Monoclinic Pd2PtAl2 from first principles

Pd2PtAl2 was derived from Pt3B2 (R-3c) by replacing 66.7% of the Pt by Pd in an ordered pattern, then replacing B by Al.

Structure relaxed by r2SCAN in our DFT code. Relaxed separately: the hybrid HSE06 (our DFT code) and the machine-learned potential PET-OMat-S.

Computing times, on virtual CPUs of a shared AMD EPYC server
Method | k-points | One run
r2SCAN (our DFT code) | 6×6×6 | 1.9 min on 1 CPU
r2SCAN (VASP) | 6×6×6 | not given
mBEEF (VASP) | 6×6×6 | not given
HSE06 (our DFT code) | 6×6×6 | 2.2 min on 6 CPUs
PET-OMat-S | n/a | under 1 s on 1 CPU
One run is the wall time to compute the 10-atom cell from scratch, at fixed geometry with those k-points, plus any analysis of its bands, orbitals and charges, which differs between methods.

The cell's proportions changed by 45% as it relaxed. A machine-learned potential finds that this structure, once disturbed, distorts and gains at least 144 meV per atom. HSE06 tends to make a metal's bands too wide and its moments too large, so a GGA is often nearer to measurement. The density of states is a broadened average over interpolated bands, and can be 20% or more from the value at the Fermi level itself.

The crystal is monoclinic (C2). Its primitive cell in POSCAR format:
Pd2PtAl2
1.0
3.5769 2.0943 3.6541
-3.5769 2.0943 3.6541
0 -3.8176 3.5054
Al Pd Pt
4 4 2
Direct
0.116 0.1481 0.1061
0.8874 0.8564 0.8925
0.3519 0.384 0.3939
0.6436 0.6126 0.6075
0.5452 0.9548 0.25
0.4591 0.0409 0.75
0.7365 0.4524 0.0914
0.0476 0.7635 0.4086
0.2616 0.5489 0.913
0.9511 0.2384 0.587

Property | Method and value
Formation energy (eV/atom) | r2SCAN gives −0.725, HSE06 gives −0.883, PET-OMat-S gives −0.702
Volume per atom (Å³) | r2SCAN gives 15.23, HSE06 gives 15.19, PET-OMat-S gives 15.61
Density of states at E_F (states/eV per atom) | r2SCAN gives 0.20, HSE06 gives 0.16

It has no band gap in r2SCAN. It has none in HSE06 either.

At 0 K, PET-OMat-S finds it unstable against strain.